Relaxed structures: NbS

In NbS, a fraction x of the S atoms was replaced by Se. Every composition used one cell of 8 atoms with 4 of these sites, and the atoms and the lattice relaxed.

Nb4SeS3 (P-6m2), relaxed in PBEsol (our DFT code):
{"group": "P-6m2", "cell": {"a": 6.612, "c": 3.327}, "sites": [["Nb", "1c", "1/3", "2/3", 0], ["Nb", "3j", 0.3091, 0.1546, 0], ["S", "3k", 0.1683, 0.3367, 0.5], ["Se", "1f", "2/3", "1/3", 0.5]]}

Nb2SeS (Pmm2), relaxed in r2SCAN (our DFT code):
{"group": "Pmm2", "cell": {"a": 3.361, "b": 3.396, "c": 5.9}, "sites": [["Nb", "1a", 0, 0, 0.9714], ["Nb", "1c", 0.5, 0, 0.5287], ["S", "1d", 0.5, 0.5, 0.8369], ["Se", "1b", 0, 0.5, 0.3296]]}

Nb2SeS (Pmm2), relaxed in PBEsol (our DFT code):
{"group": "Pmm2", "cell": {"a": 3.324, "b": 3.366, "c": 5.834}, "sites": [["Nb", "1a", 0, 0, 0.974], ["Nb", "1c", 0.5, 0, 0.5267], ["S", "1d", 0.5, 0.5, 0.8364], ["Se", "1b", 0, 0.5, 0.3295]]}

Nb2SeS (Pmm2), relaxed in MS-PBEl (VASP):
{"group": "Pmm2", "cell": {"a": 3.345, "b": 3.389, "c": 5.87}, "sites": [["Nb", "1a", 0, 0, 0.9729], ["Nb", "1c", 0.5, 0, 0.5274], ["S", "1d", 0.5, 0.5, 0.8365], ["Se", "1b", 0, 0.5, 0.3298]]}

Nb2SeS (Pmm2), relaxed in HSE06 (our DFT code):
{"group": "Pmm2", "cell": {"a": 3.332, "b": 3.372, "c": 5.856}, "sites": [["Nb", "1a", 0, 0, 0.9701], ["Nb", "1c", 0.5, 0, 0.53], ["S", "1d", 0.5, 0.5, 0.8368], ["Se", "1b", 0, 0.5, 0.3297]]}

Nb2SeS (Pmm2), relaxed in rev-vdW-DF2 (CP2K):
{"group": "Pmm2", "cell": {"a": 3.364, "b": 3.423, "c": 5.916}, "sites": [["Nb", "1a", 0, 0, 0.9721], ["Nb", "1c", 0.5, 0, 0.5286], ["S", "1d", 0.5, 0.5, 0.8365], ["Se", "1b", 0, 0.5, 0.3295]]}

Nb4Se3S (P-6m2), relaxed in PBEsol (our DFT code):
{"group": "P-6m2", "cell": {"a": 6.752, "c": 3.422}, "sites": [["Nb", "1a", 0, 0, 0], ["Nb", "3j", 0.0334, 0.5167, 0], ["S", "1d", "1/3", "2/3", 0.5], ["Se", "3k", 0.3379, 0.1689, 0.5]]}

NbSe (P-6m2), relaxed in rev-vdW-DF2 (CP2K):
{"group": "P-6m2", "cell": {"a": 3.452, "c": 3.515}, "sites": [["Nb", "1e", "2/3", "1/3", 0], ["Se", "1d", "1/3", "2/3", 0.5]]}
